Relaxed structures: C

In pure C, one C atom in 54 was replaced by B or P. All runs used one cell of 54 atoms, in which the atoms and the lattice relaxed.

B substituting for C in C (Fd-3m), 1 in 54, spin-polarized, relaxed in PBE (GPAW):
{"group": "F-43m", "cell": {"a": 10.725}, "sites": [["B", "4c", 0.25, 0.25, 0.25], ["C", "4b", 0, 0, 0.5], ["C", "16e", 0.0833, 0.0833, 0.9167], ["C", "16e", 0.0834, 0.0834, 0.5834], ["C", "16e", 0.1646, 0.1646, 0.1646], ["C", "16e", 0.1667, 0.1667, 0.8333], ["C", "24f", 0, 0, 0.1669], ["C", "24g", 0.0832, 0.25, 0.75], ["C", "48h", 0.0001, 0.1668, 0.3332], ["C", "48h", 0.0832, 0.0832, 0.2494]]}
